Relaxed structures: BeCo2O3

One point defect at a time was put into BeCo2O3: Be vacancy; O vacancy (next to 1 Be); Co vacancy. The perfect cell has 30 atoms. Its lattice was held, and the atoms relaxed.

BeCo2O3 (Imm2), spin-polarized, relaxed in PBE (VASP):
{"group": "Imm2", "cell": {"a": 2.937, "b": 9.092, "c": 4.362}, "sites": [["Be", "2b", 0, 0.5, 0.9976], ["Co", "4d", 0, 0.1676, 0.01], ["O", "2a", 0, 0, 0.2972], ["O", "4d", 0, 0.3534, 0.2176]]}

A neutral Be vacancy in BeCo2O3 (Imm2), 30-atom cell, spin-polarized, relaxed in PBE (VASP):
29
Lattice="-4.4059 4.5458 -2.181 4.4059 4.546 2.1813 5.8745 -0.0001 -4.3623" pbc="T T T"
O 3.275 4.545 -5.532
Co 3.057 3.045 -4.459
Co 3.057 6.046 -4.46
O 1.557 3.209 -3.184
O 1.557 5.882 -3.184
O 4.447 3.184 -3.074
O 7.249 3.217 -3.091
O 4.447 5.908 -3.075
O 7.248 5.875 -3.091
Co 4.479 1.442 -2.252
Co 4.479 7.649 -2.252
Co 1.451 1.558 -2.153
Be -1.35 4.546 -2.189
Be 1.55 4.546 -2.207
Co 1.451 7.533 -2.154
Be 4.385 4.546 -2.109
Be 7.203 4.546 -2.09
O 0.113 4.546 -1.34
O 2.927 4.546 -1.251
O -0.098 1.571 -1.15
O 5.779 4.546 -1.198
O 8.512 4.546 -1.167
O -0.097 7.521 -1.151
O 2.973 1.35 -0.979
O 2.973 7.742 -0.98
Co -0.023 3.031 -0.092
Co -0.024 6.061 -0.092
Co 2.771 2.985 -0.015
Co 2.772 6.107 -0.015

A neutral O vacancy (next to 1 Be) in BeCo2O3 (Imm2), 30-atom cell, spin-polarized, relaxed in PBE (VASP):
29
Lattice="-4.4059 4.5458 -2.181 4.4059 4.546 2.1813 5.8745 -0.0001 -4.3623" pbc="T T T"
O 2.9 4.562 -5.668
Co 2.909 3.014 -4.423
Co 3.039 6.135 -4.413
Be 5.845 0.266 -4.151
O 4.412 3.215 -3.168
O 7.469 3.248 -3.167
O 1.449 3.17 -3.136
O 1.538 5.847 -3.139
O 4.457 5.884 -3.132
O 7.287 5.891 -3.148
Co 1.437 1.457 -2.237
Be -1.509 4.536 -2.202
Be 1.499 4.503 -2.179
Be 4.426 4.525 -2.172
Be 7.352 4.56 -2.175
Co 1.308 7.49 -2.188
Co 4.359 7.559 -2.218
Co 4.442 1.6 -2.131
O -0.013 4.505 -1.342
O 2.963 4.501 -1.282
O 5.883 4.485 -1.295
O 8.814 4.591 -1.266
O -0.042 1.328 -0.959
O 2.914 1.328 -0.964
O 2.829 7.752 -0.985
Co -0.013 6.038 -0.161
Co 2.846 6.062 -0.075
Co 0.059 3.049 -0.019
Co 3.134 2.968 0.005

A neutral Co vacancy in BeCo2O3 (Imm2), 30-atom cell, spin-polarized, relaxed in PBE (VASP):
29
Lattice="-4.4059 4.5458 -2.181 4.4059 4.546 2.1813 5.8745 -0.0001 -4.3623" pbc="T T T"
O 2.902 4.545 -5.639
Co 2.972 3.03 -4.398
Co 5.762 3.018 -4.417
Co 2.861 6.049 -4.357
O 7.278 3.155 -3.166
O 4.381 3.301 -3.171
O 1.479 3.185 -3.105
O 1.539 5.883 -3.066
O 7.323 5.886 -3.137
O 4.403 5.951 -3.108
Co 1.535 7.545 -2.278
Co 1.574 1.504 -2.174
Be 4.412 4.546 -2.183
Be 7.374 4.519 -2.181
Be 10.24 4.531 -2.182
Be -1.471 4.569 -2.17
Be 1.481 4.552 -2.164
Co 4.427 7.684 -2.24
O 8.811 4.428 -1.412
O 0.005 4.554 -1.287
O 5.894 4.56 -1.285
O 2.953 4.54 -1.25
O 0.011 1.338 -0.969
O 0.046 7.733 -1.013
O 2.886 1.35 -0.883
O 2.963 7.764 -0.932
Co -0.033 6.076 -0.053
Co 2.926 2.992 -0.046
Co 2.934 6.064 -0.028
